Crystal record: La3CaAu (Pm-3m)

La3CaAu was derived from Sr3CaAu (Pm-3m) by replacing Sr by La.

Our DFT code relaxed the cell in r2SCAN, with our DFT code's soft PAW datasets, plane waves to 500 eV, Gaussian smearing of 0.1 eV. A copy was also relaxed with PBEsol (our DFT code).

Computing times, on virtual CPUs of a shared AMD EPYC server
Method | k-points | One run
r2SCAN (our DFT code) | 7×7×7 | 40 s on 1 CPU
PBEsol (our DFT code) | 7×7×7 | 24 s on 1 CPU
M11-L (VASP) | 7×7×7 | not given
HSE06 (our DFT code) | 6×6×6 | 60 s on 4 CPUs
One run is the wall time to compute the 5-atom cell from scratch, at fixed geometry with those k-points, plus any analysis of its bands, orbitals and charges, which differs between methods.

A machine-learned potential finds that this structure, once disturbed, distorts and gains at least 182 meV per atom. The plasma energy is the unscreened one, from the bands' slopes on the Fermi surface, which was sampled on a fine grid of its own, and not on the k-mesh. It is not the plasmon's energy, which is shifted by transitions between bands. Among metals that have been measured, Drude fits to optical data mostly come within 10% of such values for simple and noble metals. They are up to about 40% lower for transition metals and their compounds, and lower still for strongly correlated ones. Spin-orbit coupling can matter with Au: in tests on metals with 5d elements, it lowered the plasma energy by 5% typically and 17% at most. The product ρλ of resistivity and mean free path follows from the Fermi surface alone, which was sampled on a fine grid of its own, and not on the k-mesh. It assumes one mean free path λ for all electrons, and gives neither ρ nor λ by itself. The smaller it is, the less resistivity a thin film's or wire's surfaces add. As a guide to real films it is rough: among metals that have been measured, fits to resistivity against thickness match it for some, and are larger for most, at times tenfold. Spin-orbit coupling can matter with Au: in tests on W and Pt, it raised ρλ by 10 to 25%.

The crystal is cubic (Pm-3m). Its primitive cell in extended XYZ format, in Å:
5
Lattice="5.9322 0 0 0 5.9322 0 0 0 5.9322" pbc="T T T"
Ca 0 0 0
La 0 2.966 2.966
La 2.966 0 2.966
La 2.966 2.966 0
Au 2.966 2.966 2.966

Formation energy (eV/atom): r2SCAN gives −0.129, PBEsol gives −0.027
Volume per atom (Å³): r2SCAN gives 41.75, PBEsol gives 39.78
Drude plasma energy (mean over directions), in eV: r2SCAN gives 2.75
Resistivity times mean free path, ρλ (mean over directions), in 10⁻¹⁶ Ω m²: r2SCAN gives 12.1

It has no band gap in r2SCAN, and the states at the Fermi level are mainly La d. It has none in HSE06 either. WC+SOC in the program GPAW has no result, as it didn't converge within the allowed steps. rSCAN in the program GPAW has no result, as it didn't converge within the allowed steps.

At 0 K, PBEsol finds no imaginary vibration at the zone centre, though the machine-learned potential MACE-MPA-0 finds it unstable, with imaginary vibration in a supercell of 40 atoms (down to 56i cm⁻¹).